Relaxed structures: Nb3Mn8Si

One point defect at a time was put into Nb3Mn8Si: Mn vacancy (next to 6 Mn); Nb vacancy (next to 12 Mn and 4 Nb); Nb vacancy (next to 12 Mn, 3 Nb and 1 Si). The perfect cell has 36 atoms. Its lattice was held, and the atoms relaxed.

Nb3Mn8Si (P3m1), spin-polarized, relaxed in r2SCAN (doubtful):
{"group": "P3m1", "cell": {"a": 4.938, "c": 7.727}, "sites": [["Mn", "1c", "2/3", "1/3", 0.4349], ["Mn", "1c", "2/3", "1/3", 0.9418], ["Mn", "3d", 0.0111, 0.5055, 0.1888], ["Mn", "3d", 0.328, 0.164, 0.6937], ["Nb", "1a", 0, 0, 0.3834], ["Nb", "1a", 0, 0, 0.9982], ["Nb", "1b", "1/3", "2/3", 0.5196], ["Si", "1b", "1/3", "2/3", 0.8942]]}

Nb3Mn8Si (P3m1), spin-polarized, relaxed in PBEsol:
{"group": "P3m1", "cell": {"a": 4.694, "c": 7.726}, "sites": [["Mn", "1c", "2/3", "1/3", 0.0602], ["Mn", "1c", "2/3", "1/3", 0.5678], ["Mn", "3d", 0.0141, 0.5071, 0.8095], ["Mn", "3d", 0.325, 0.1625, 0.3036], ["Nb", "1a", 0, 0, 0.6221], ["Nb", "1a", 0, 0, 0.9999], ["Nb", "1b", "1/3", "2/3", 0.4754], ["Si", "1b", "1/3", "2/3", 0.1155]]}

Nb3Mn8Si (P3m1), spin-polarized, relaxed in r2SCAN+rVV10 (doubtful):
{"group": "P3m1", "cell": {"a": 4.907, "c": 7.707}, "sites": [["Mn", "1b", "1/3", "2/3", 0.4347], ["Mn", "1b", "1/3", "2/3", 0.9416], ["Mn", "3d", 0.1637, 0.3274, 0.6941], ["Mn", "3d", 0.5057, 0.0113, 0.1888], ["Nb", "1a", 0, 0, 0.3834], ["Nb", "1a", 0, 0, 0.9985], ["Nb", "1c", "2/3", "1/3", 0.5203], ["Si", "1c", "2/3", "1/3", 0.8927]]}

A neutral Mn vacancy (next to 6 Mn) in Nb3Mn8Si (P3m1), 36-atom cell, spin-polarized, relaxed in r2SCAN (doubtful):
{"group": "P31m", "cell": {"a": 8.553, "c": 7.727}, "sites": [["Mn", "1a", 0, 0, 0.5633], ["Mn", "2b", "1/3", "2/3", 0.057], ["Mn", "2b", "1/3", "2/3", 0.5638], ["Mn", "3c", 0, 0.1695, 0.2772], ["Mn", "3c", 0, 0.8329, 0.8442], ["Mn", "6d", 0.1611, 0.6667, 0.809], ["Mn", "6d", 0.1619, 0.5023, 0.3067], ["Nb", "3c", 0, 0.3294, 0.6138], ["Nb", "3c", 0, 0.3419, 0.9985], ["Nb", "3c", 0, 0.6718, 0.4798], ["Si", "3c", 0, 0.6557, 0.1135]]}

A neutral Mn vacancy (next to 6 Mn) in Nb3Mn8Si (P3m1), 36-atom cell, spin-polarized, relaxed in PBEsol:
{"group": "P31m", "cell": {"a": 8.13, "c": 7.726}, "sites": [["Mn", "1a", 0, 0, 0.437], ["Mn", "2b", "1/3", "2/3", 0.4312], ["Mn", "2b", "1/3", "2/3", 0.9373], ["Mn", "3c", 0, 0.1639, 0.7075], ["Mn", "3c", 0, 0.8331, 0.1816], ["Mn", "6d", 0.1585, 0.6654, 0.1882], ["Mn", "6d", 0.1618, 0.493, 0.696], ["Nb", "3c", 0, 0.3299, 0.0034], ["Nb", "3c", 0, 0.33, 0.3813], ["Nb", "3c", 0, 0.6676, 0.5227], ["Si", "3c", 0, 0.66, 0.8835]]}

A neutral Mn vacancy (next to 6 Mn) in Nb3Mn8Si (P3m1), 36-atom cell, spin-polarized, relaxed in r2SCAN+rVV10 (doubtful):
{"group": "P31m", "cell": {"a": 8.5, "c": 7.707}, "sites": [["Mn", "1a", 0, 0, 0.5627], ["Mn", "2b", "1/3", "2/3", 0.0573], ["Mn", "2b", "1/3", "2/3", 0.5638], ["Mn", "3c", 0, 0.1668, 0.8429], ["Mn", "3c", 0, 0.8311, 0.2772], ["Mn", "6d", 0.161, 0.4945, 0.8092], ["Mn", "6d", 0.1619, 0.6603, 0.3067], ["Nb", "3c", 0, 0.3279, 0.4799], ["Nb", "3c", 0, 0.6588, 0.9988], ["Nb", "3c", 0, 0.6709, 0.6144], ["Si", "3c", 0, 0.3428, 0.1136]]}

A neutral Nb vacancy (next to 12 Mn and 4 Nb) in Nb3Mn8Si (P3m1), 36-atom cell, spin-polarized, relaxed in r2SCAN (doubtful):
{"group": "P31m", "cell": {"a": 8.553, "c": 7.727}, "sites": [["Mn", "3c", 0, 0.4944, 0.8117], ["Mn", "3c", 0, 0.6643, 0.0589], ["Mn", "3c", 0, 0.6666, 0.564], ["Mn", "3c", 0, 0.8379, 0.305], ["Mn", "6d", 0.1626, 0.3351, 0.8104], ["Mn", "6d", 0.1693, 0.6658, 0.3065], ["Nb", "1a", 0, 0, 0.9854], ["Nb", "2b", "1/3", "2/3", 0.0024], ["Nb", "2b", "1/3", "2/3", 0.6186], ["Nb", "3c", 0, 0.3325, 0.4834], ["Si", "3c", 0, 0.3337, 0.1068]]}

A neutral Nb vacancy (next to 12 Mn and 4 Nb) in Nb3Mn8Si (P3m1), 36-atom cell, spin-polarized, relaxed in PBEsol:
{"group": "P31m", "cell": {"a": 8.13, "c": 7.726}, "sites": [["Mn", "3c", 0, 0.4914, 0.1909], ["Mn", "3c", 0, 0.6595, 0.9406], ["Mn", "3c", 0, 0.6623, 0.4328], ["Mn", "3c", 0, 0.8394, 0.7017], ["Mn", "6d", 0.1592, 0.3309, 0.1928], ["Mn", "6d", 0.1686, 0.6614, 0.6944], ["Nb", "1a", 0, 0, 0.02], ["Nb", "2b", "1/3", "2/3", 0.3777], ["Nb", "2b", "1/3", "2/3", 0.998], ["Nb", "3c", 0, 0.3141, 0.5153], ["Si", "3c", 0, 0.3272, 0.8808]]}

A neutral Nb vacancy (next to 12 Mn and 4 Nb) in Nb3Mn8Si (P3m1), 36-atom cell, spin-polarized, relaxed in r2SCAN+rVV10 (doubtful):
{"group": "P31m", "cell": {"a": 8.5, "c": 7.707}, "sites": [["Mn", "3c", 0, 0.1614, 0.3038], ["Mn", "3c", 0, 0.3323, 0.5638], ["Mn", "3c", 0, 0.3355, 0.0588], ["Mn", "3c", 0, 0.5061, 0.8122], ["Mn", "6d", 0.1621, 0.8272, 0.8104], ["Mn", "6d", 0.169, 0.5045, 0.3062], ["Nb", "1a", 0, 0, 0.985], ["Nb", "2b", "1/3", "2/3", 0.003], ["Nb", "2b", "1/3", "2/3", 0.618], ["Nb", "3c", 0, 0.6693, 0.4828], ["Si", "3c", 0, 0.6672, 0.1092]]}

A neutral Nb vacancy (next to 12 Mn, 3 Nb and 1 Si) in Nb3Mn8Si (P3m1), 36-atom cell, spin-polarized, relaxed in r2SCAN (doubtful):
{"group": "P31m", "cell": {"a": 8.553, "c": 7.727}, "sites": [["Mn", "3c", 0, 0.1591, 0.8116], ["Mn", "3c", 0, 0.3312, 0.0568], ["Mn", "3c", 0, 0.334, 0.5652], ["Mn", "3c", 0, 0.5022, 0.3046], ["Mn", "6d", 0.1663, 0.8288, 0.3068], ["Mn", "6d", 0.172, 0.5068, 0.8125], ["Nb", "2b", "1/3", "2/3", 0.4793], ["Nb", "3c", 0, 0.6654, 0.0011], ["Nb", "3c", 0, 0.6698, 0.6176], ["Si", "1a", 0, 0, 0.1077], ["Si", "2b", "1/3", "2/3", 0.1062]]}

A neutral Nb vacancy (next to 12 Mn, 3 Nb and 1 Si) in Nb3Mn8Si (P3m1), 36-atom cell, spin-polarized, relaxed in PBEsol:
{"group": "P31m", "cell": {"a": 8.13, "c": 7.726}, "sites": [["Mn", "3c", 0, 0.1577, 0.1866], ["Mn", "3c", 0, 0.3363, 0.9427], ["Mn", "3c", 0, 0.3379, 0.4356], ["Mn", "3c", 0, 0.502, 0.6972], ["Mn", "6d", 0.1589, 0.8311, 0.6956], ["Mn", "6d", 0.1727, 0.5094, 0.1932], ["Nb", "2b", "1/3", "2/3", 0.5218], ["Nb", "3c", 0, 0.6691, 0.0014], ["Nb", "3c", 0, 0.6878, 0.3866], ["Si", "1a", 0, 0, 0.8454], ["Si", "2b", "1/3", "2/3", 0.8817]]}

A neutral Nb vacancy (next to 12 Mn, 3 Nb and 1 Si) in Nb3Mn8Si (P3m1), 36-atom cell, spin-polarized, relaxed in r2SCAN+rVV10 (doubtful):
{"group": "P31m", "cell": {"a": 8.5, "c": 7.707}, "sites": [["Mn", "3c", 0, 0.4973, 0.3041], ["Mn", "3c", 0, 0.6661, 0.565], ["Mn", "3c", 0, 0.6685, 0.0568], ["Mn", "3c", 0, 0.8412, 0.8118], ["Mn", "6d", 0.1658, 0.3364, 0.3062], ["Mn", "6d", 0.172, 0.6651, 0.8125], ["Nb", "2b", "1/3", "2/3", 0.4791], ["Nb", "3c", 0, 0.3286, 0.617], ["Nb", "3c", 0, 0.3342, 0.0005], ["Si", "1a", 0, 0, 0.113], ["Si", "2b", "1/3", "2/3", 0.1081]]}
